Cs2BaCd2S4 (C2/m)

This crystal was built from Cs2BaCd2Te4 (C2/m) by replacing Te by S.

Method
We optimised the atoms and lattice with plane-wave HSE06 in VASP, keeping the symmetry. For comparison we relaxed it with r2SCAN (VASP) and the machine-learned potential SevenNet-0.

Computing times, on virtual CPUs of a shared Intel Xeon server
Method | k-points | One run
HSE06 (VASP) | 4×2×4 | not given
r2SCAN (VASP) | 5×3×5 | not given
TASK (GPAW) | 5×3×5 | 11 min on 2 CPUs
ωB97X (VASP) | 3×2×3 | not given
SevenNet-0 | n/a | under 1 s on 1 CPU
One run is the wall time to compute the 9-atom cell from scratch, at fixed geometry with those k-points, plus any analysis of its bands, orbitals and charges, which differs between methods. Semilocal runs correct the energies, forces and stresses of HSE06 (VASP) for a coarse k-mesh, and a single run's time leaves them out.

The formation energy's elemental references include the S8 molecule. The HSE06 k-mesh is coarse, which can put its gap about 0.05 eV off.

Structure
data_Cs2BaCd2S4
_symmetry_space_group_name_H-M 'C2/m'
_symmetry_Int_Tables_number 12
_cell_length_a 16.997
_cell_length_b 4.398
_cell_length_c 8.435
_cell_angle_alpha 90
_cell_angle_beta 110.7
_cell_angle_gamma 90
loop_
_atom_site_label
_atom_site_fract_x
_atom_site_fract_y
_atom_site_fract_z
Cd1 0.328 0 0.0277
S1 0.2076 0 0.1573
S2 0.4732 0 0.2381
Cs1 0.1244 0 0.5459
Ba1 0 0 0

Properties
Property | Method and value
Band gap (eV) | HSE06 gives 2.86, r2SCAN gives 2.27
Formation energy (eV/atom) | HSE06 gives −1.282, r2SCAN gives −1.396, SevenNet-0 gives −1.177
Volume per atom (Å³) | HSE06 gives 32.77, r2SCAN gives 32.53, SevenNet-0 gives 33.13
Bulk modulus (GPa) | SevenNet-0 gives 23

In HSE06 the valence edge is mainly S p; the conduction edge is mainly Cd s and S s. ωB97X typically makes a semiconductor's gap 4.2 eV too wide. The hybrid ωB97X in the program VASP disagrees on the band gap, giving 7.31 eV.

Stability
At 0 K, SevenNet-0 finds no imaginary vibration in a supercell of 18 atoms.